Tetragonal Mg3Sn3Zn2O8 from first principles

Mg3Sn3Zn2O8 was derived from Mg3Cd3Zn2O8 (P4mm; itself made from Mg3ZnO4 by substitution) by replacing Cd by Sn.

The geometry is from r2SCAN (our DFT code, 500 eV cutoff) under symmetry constraints. Values from the hybrid HSE06 (our DFT code) and PBEsol (our DFT code) follow a separate relaxation.

Computing times, on virtual CPUs of a shared AMD EPYC server
Method | k-points | One run
r2SCAN (our DFT code) | 9×9×2 | 2.5 min on 1 CPU
r2SCAN (VASP) | 9×9×2 | not given
PBEsol (our DFT code) | 9×9×2 | 68 s on 1 CPU
r2SCAN (our DFT code, second run) | 9×9×2 | 77 s on 1 CPU
mTASK (VASP) | 9×9×2 | not given
M05-2X (VASP) | 5×5×1 | not given
HSE06 (our DFT code) | 9×9×2 | 2.2 min on 6 CPUs
One run is the wall time to compute the 16-atom cell from scratch, at fixed geometry with those k-points, plus any analysis of its bands, orbitals and charges, which differs between methods.

An atom moved by 1.1 Å as the cell relaxed, so its bonds may not be those that it was built with. A machine-learned potential finds that this structure, once disturbed, distorts and gains at least 43 meV per atom.

Tetragonal, P4mm (No. 99), with a = 3.102 Å, c = 21.291 Å
O 1a (0, 0, 0.1865), 1b (1/2, 1/2, 0.9775), 1a (0, 0, 0.3738), 1b (1/2, 1/2, 0.2765), 1a (0, 0, 0.5611), 1b (1/2, 1/2, 0.4735), 1a (0, 0, 0.8773), 1b (1/2, 1/2, 0.7889)
Mg 1b (1/2, 1/2, 0.3754), 1a (0, 0, 0.2786), 1b (1/2, 1/2, 0.8816)
Zn 1a (0, 0, 0.9754), 1a (0, 0, 0.4691)
Sn 1b (1/2, 1/2, 0.1554), 1a (0, 0, 0.7577), 1b (1/2, 1/2, 0.5916)

At 0 K, PBEsol finds a vibration that is very soft or unstable.

Band gap (eV): r2SCAN gives 0.93, HSE06 gives 1.38, PBEsol gives 0.42
Formation energy (eV/atom): r2SCAN gives −1.789, HSE06 gives −1.636, PBEsol gives −1.690
Volume per atom (Å³): r2SCAN gives 12.80, HSE06 gives 13.09, PBEsol gives 12.51
Harmonic-mean electron mass (m_e): r2SCAN gives 0.360, HSE06 gives 0.367, PBEsol gives 0.344

In r2SCAN the gap is indirect; the valence edge is mainly O p and Sn s. M05-2X typically makes a semiconductor's gap 2.1 eV too wide. The hybrid M05-2X in the program VASP disagrees on the band gap, giving 3.92 eV.